Computed properties of Ba2CuZnSn2 (P-6m2)

The starting structure is a calculated one from the Open Quantum Materials Database.

How was it computed?
The geometry is from r2SCAN (our DFT code, 500 eV cutoff) under symmetry constraints. Values from PBEsol (our DFT code) follow a separate relaxation.

Computing times, on virtual CPUs of a shared AMD EPYC server
Method | k-points | One run
r2SCAN (our DFT code) | 9×9×4 | 64 s on 1 CPU
PBEsol (our DFT code) | 9×9×4 | 62 s on 1 CPU
rSCAN (VASP) | 9×9×4 | not given
TM (VASP) | 9×9×4 | not given
HSE06 (our DFT code) | 7×7×3 | 63 s on 4 CPUs
One run is the wall time to compute the 6-atom cell from scratch, at fixed geometry with those k-points, plus any analysis of its bands, orbitals and charges, which differs between methods.

The plasma energy is the unscreened one, from the bands' slopes on the Fermi surface, which was sampled on a fine grid of its own, and not on the k-mesh. It is not the plasmon's energy, which is shifted by transitions between bands. Among metals that have been measured, Drude fits to optical data mostly come within 10% of such values for simple and noble metals. They are up to about 40% lower for transition metals and their compounds, and lower still for strongly correlated ones. The mean over directions is a root mean square, and can be far from the value in any one direction: here the values in the basal plane and along c differ more than tenfold. In so anisotropic a metal, the value for the direction that conducts least is rough, and can be off twofold or more. The resistivity is only the part that phonons cause in a perfect, ordered crystal, by the Boltzmann equation with harmonic phonons and no thermal expansion. In tests, half of 74 compounds measured 1.1 to 2 times r2SCAN's value, or 1.2 to 2.1 times PBEsol's, in part from their defects. A quarter measured more, carbides often several times as much, and a few about a third less than was computed. The mean over directions is the inverse of the mean conductivity, and is near a polycrystal's value.

Where are the atoms?
The crystal is hexagonal (P-6m2). Its primitive cell in POSCAR format:
Ba2CuZnSn2
1.0
4.597 0 0
-2.2985 3.9811 0
0 0 10.1796
Cu Zn Sn Ba
1 1 2 2
Direct
0.3333 0.6667 0
0.6667 0.3333 0.5
0.3333 0.6667 0.5
0.6667 0.3333 0
0 0 0.2428
0 0 0.7572

What does the calculation predict?
Method | Formation energy (eV/atom) | Volume per atom (Å³) | Resistivity from phonons at 300 K (mean over directions), in μΩ cm | Drude plasma energy (mean over directions), in eV
r2SCAN | −0.539 | 31.05 | 32.3 | 3.03
PBEsol | −0.464 | 29.77 | 36.4 | 3.02

It has no band gap in r2SCAN. It has none in HSE06 either.

What is known of its stability?
At 0 K, r2SCAN finds no imaginary vibration in a supercell of 108 atoms.